Relaxed structures from a DFT study of interstitial Mg in AlAs (F-43m)

They can include metastable forms and reference structures, such as a clean host or a free molecule. Learned potentials proposed many of the starting structures, and made any amorphous part.

A periodic cell (Al27As27Mg, charge +2), relaxed in DD-RSH-CAM:
55
Lattice="-8.5181 0 8.5181 0 8.5181 8.5181 -8.5181 8.5181 0" pbc="T T T"
Al -0.057 0.028 0.04
Al -2.771 2.741 0.048
Al -5.668 5.657 0.096
Al -2.779 0.027 2.762
Al -0.062 2.743 2.755
Al -2.852 5.644 2.835
Al -5.679 8.476 2.837
As -4.263 4.237 4.245
As -7.09 7.067 4.245
As -9.935 9.907 4.269
Al -5.678 0.097 5.659
Al -2.847 2.826 5.655
Al -5.676 5.649 5.659
Al -11.243 5.656 5.668
Al -0.115 5.658 5.65
Al -8.498 8.475 5.658
Al -2.853 8.476 5.66
Al -5.678 11.223 5.658
As -7.092 4.237 7.072
As -9.919 7.095 7.101
As -4.263 7.069 7.072
As -12.756 9.935 7.098
As -7.11 9.903 7.093
As -9.949 12.741 7.091
Al -5.681 2.826 8.488
Al -8.501 5.645 8.482
Al -2.85 5.655 8.484
Al -11.349 8.502 8.505
Al -5.676 8.475 8.481
Al -8.516 11.333 8.498
As -9.935 4.266 9.918
As -12.752 7.096 9.936
As -7.123 7.097 9.9
As -15.584 9.908 9.918
As -9.94 9.93 9.914
As -4.289 9.907 9.918
As -12.762 12.741 9.903
As -7.108 12.741 9.93
As -9.935 15.562 9.92
Al -5.686 5.657 11.22
Al -8.527 8.506 11.326
Al -11.356 11.334 11.337
Al -5.673 11.344 11.349
Al -8.501 14.17 11.353
As -9.953 7.098 12.73
As -12.761 9.903 12.743
As -7.118 9.932 12.735
As -15.662 12.713 12.711
As -9.925 12.742 12.746
As -12.744 15.63 12.722
Al -8.506 11.344 14.179
Mg -14.196 14.166 14.178
As -9.935 9.908 15.566
As -12.729 12.708 15.645
As -15.65 15.63 15.63

A periodic cell (Al27As27Mg, charge +1, net moment 1 μB), relaxed in DD-RSH-CAM:
55
Lattice="-8.5181 0 8.5181 0 8.5181 8.5181 -8.5181 8.5181 0" pbc="T T T"
Al -2.844 2.841 0.01
Al -5.698 5.702 0.022
Al -8.529 8.516 0.018
Al -2.851 0.007 2.85
Al -8.531 5.7 2.846
Al -5.698 8.527 2.848
Al -5.687 2.856 2.862
Al -2.857 5.691 2.863
Al -8.521 11.362 2.851
As -4.273 4.278 4.274
As -7.109 7.112 4.273
As -9.962 9.965 4.26
Al -8.539 8.538 5.646
Al -5.696 0.008 5.701
Al -8.54 2.841 5.704
Al -2.86 2.856 5.688
Al -5.689 5.691 5.688
Al -0.015 5.699 5.705
Al -2.845 8.527 5.707
Al -11.249 5.794 5.819
Al -5.803 11.224 5.824
As -7.105 4.267 7.106
As -4.277 7.113 7.109
As -12.802 9.965 7.108
As -9.966 12.804 7.101
As -9.876 7.185 7.185
As -7.203 9.878 7.199
Al -5.7 2.843 8.542
Al -8.533 5.633 8.535
Al -2.847 5.703 8.53
Al -11.416 8.536 8.528
Al -5.647 8.536 8.539
Al -8.534 11.422 8.531
As -7.185 7.182 9.883
As -9.862 9.878 9.866
As -9.96 4.266 9.964
As -12.788 7.113 9.96
As -15.633 9.945 9.953
As -4.264 9.964 9.96
As -12.778 12.79 9.972
As -7.102 12.802 9.965
As -9.954 15.631 9.955
Al -5.81 5.797 11.253
Al -11.252 11.224 11.251
Al -8.527 8.535 11.422
As -9.955 7.113 12.797
As -12.788 9.973 12.795
As -7.105 9.964 12.805
As -15.606 12.787 12.811
Mg -12.79 12.772 12.791
As -9.974 12.787 12.781
As -12.789 15.608 12.796
As -9.947 9.943 15.638
As -12.799 12.791 15.614
As -15.626 15.63 15.632

A periodic cell (Al27As27Mg), relaxed in DD-RSH-CAM:
55
Lattice="-8.5181 0 8.5181 0 8.5181 8.5181 -8.5181 8.5181 0" pbc="T T T"
Al -5.627 2.882 2.864
Al -8.468 5.715 2.851
Al -11.323 8.563 2.862
As -4.207 4.313 4.279
As -7.045 7.152 4.268
As -9.883 9.982 4.264
Al -8.461 2.863 5.713
Al -11.292 5.72 5.714
Al -5.639 5.721 5.701
Al -14.15 8.563 5.688
Al -8.467 8.565 5.695
Al -11.322 11.373 5.684
As -7.047 4.3 7.122
As -4.233 7.14 7.14
As -9.881 7.153 7.126
As -12.741 9.979 7.122
As -7.048 9.987 7.114
As -9.901 12.795 7.106
Al -1.166 7.309 7.328
Al -11.296 2.863 8.547
Al -14.16 5.715 8.54
Al -8.469 5.717 8.539
Al -11.31 8.566 8.54
Al -5.649 8.559 8.542
Al -8.473 11.39 8.531
Al -14.091 11.46 8.544
Al -11.374 14.161 8.576
Mg -16.677 8.774 8.868
As -9.884 4.298 9.962
As -7.053 7.143 9.953
As -12.738 7.151 9.959
As -9.892 9.991 9.958
As -4.219 9.98 9.956
As -12.73 12.817 10.032
As -7.055 12.812 9.954
As -9.933 15.633 9.973
As -15.303 10.233 10.217
Al -11.304 5.723 11.366
Al -14.073 8.568 11.449
Al -8.465 8.561 11.356
Al -11.27 11.407 11.408
Al -16.975 11.46 11.433
Al -14.133 14.275 11.393
As -9.863 7.14 12.772
As -12.691 10.019 12.84
As -7.053 9.98 12.79
As -15.492 12.819 12.799
As -9.855 12.828 12.82
As -12.705 15.675 12.824
Al -11.322 8.578 14.2
Al -16.949 14.166 14.155
Al -14.117 11.41 14.26
As -15.559 15.639 15.6
As -9.853 9.98 15.673
As -12.703 12.832 15.673

A periodic cell (Al27As27Mg, charge +1, net moment 1 μB), relaxed in HSE06:
55
Lattice="-8.5181 0 8.5181 0 8.5181 8.5181 -8.5181 8.5181 0" pbc="T T T"
Mg -7.092 7.105 1.406
Al -2.832 0.023 2.833
Al -5.659 2.848 2.832
As -4.245 4.273 4.241
As -7.091 7.109 4.227
As -9.931 9.955 4.248
Al -5.658 0.023 5.655
Al -2.83 2.847 5.664
Al -8.464 2.858 5.663
Al -11.346 5.736 5.662
Al -5.657 5.678 5.661
Al -8.512 8.541 5.666
Al -2.827 8.486 5.66
As -7.085 4.28 7.086
As -9.914 7.122 7.091
As -4.25 7.114 7.083
As -12.762 9.948 7.081
As -7.083 9.951 7.085
As -9.927 12.787 7.08
Al -11.344 2.86 8.544
Al -5.657 2.851 8.489
Al -8.499 5.695 8.508
Al -2.828 5.678 8.491
Al -11.339 8.537 8.496
Al -5.668 8.531 8.506
Al -8.51 11.366 8.494
As -9.918 4.28 9.928
As -12.788 7.109 9.913
As -7.086 7.119 9.922
As -15.6 9.943 9.919
As -9.921 9.953 9.922
As -4.249 9.954 9.92
As -12.772 12.798 9.913
As -7.085 12.815 9.924
As -9.916 15.624 9.932
Al -11.346 5.682 11.346
Al -5.67 5.693 11.335
Al -8.501 8.531 11.337
Al -11.348 11.375 11.299
Al -8.513 2.847 11.35
Al -14.069 8.638 11.463
Al -8.618 14.07 11.463
As -12.774 15.64 12.75
As -9.922 7.112 12.756
As -12.7 10.023 12.824
As -7.092 9.955 12.758
As -10.01 12.728 12.838
As -15.611 12.799 12.752
Al -8.513 5.679 14.181
Al -14.226 11.377 14.177
As -9.993 10.019 15.539
As -12.687 12.729 15.52
As -15.595 15.63 15.611
Al -8.622 8.635 16.901
Al -14.074 14.071 16.902

A periodic cell (Al27As27Mg, charge +1, net moment 1 μB), relaxed in DD-RSH-CAM:
55
Lattice="-8.5181 0 8.5181 0 8.5181 8.5181 -8.5181 8.5181 0" pbc="T T T"
Mg -7.092 7.105 1.406
Al -2.831 0.023 2.833
Al -5.659 2.848 2.831
As -4.245 4.272 4.241
As -7.091 7.109 4.225
As -9.931 9.955 4.248
Al -5.659 0.023 5.656
Al -2.83 2.846 5.664
Al -8.464 2.858 5.663
Al -11.346 5.737 5.662
Al -5.657 5.678 5.661
Al -8.511 8.541 5.665
Al -2.827 8.486 5.66
As -7.084 4.281 7.087
As -9.914 7.122 7.092
As -4.25 7.114 7.083
As -12.762 9.948 7.081
As -7.083 9.951 7.086
As -9.927 12.787 7.08
Al -5.656 2.85 8.489
Al -11.344 2.86 8.544
Al -8.499 5.695 8.508
Al -2.828 5.678 8.491
Al -11.34 8.536 8.496
Al -5.668 8.531 8.506
Al -8.509 11.366 8.494
As -9.918 4.281 9.928
As -12.789 7.109 9.914
As -7.086 7.12 9.922
As -15.6 9.942 9.919
As -9.921 9.953 9.921
As -4.249 9.954 9.92
As -12.772 12.798 9.913
As -7.085 12.817 9.924
As -9.914 15.624 9.932
Al -11.347 5.682 11.346
Al -5.67 5.693 11.335
Al -8.502 8.531 11.337
Al -11.348 11.375 11.299
Al -8.513 2.846 11.35
Al -14.069 8.637 11.463
Al -8.617 14.07 11.463
As -12.775 15.64 12.749
As -9.922 7.112 12.756
As -12.7 10.023 12.825
As -7.091 9.955 12.757
As -10.01 12.728 12.839
As -15.612 12.8 12.752
Al -8.512 5.679 14.182
Al -14.227 11.377 14.177
As -9.994 10.02 15.538
As -12.687 12.729 15.519
As -15.595 15.63 15.613
Al -8.622 8.636 16.9
Al -14.074 14.071 16.902
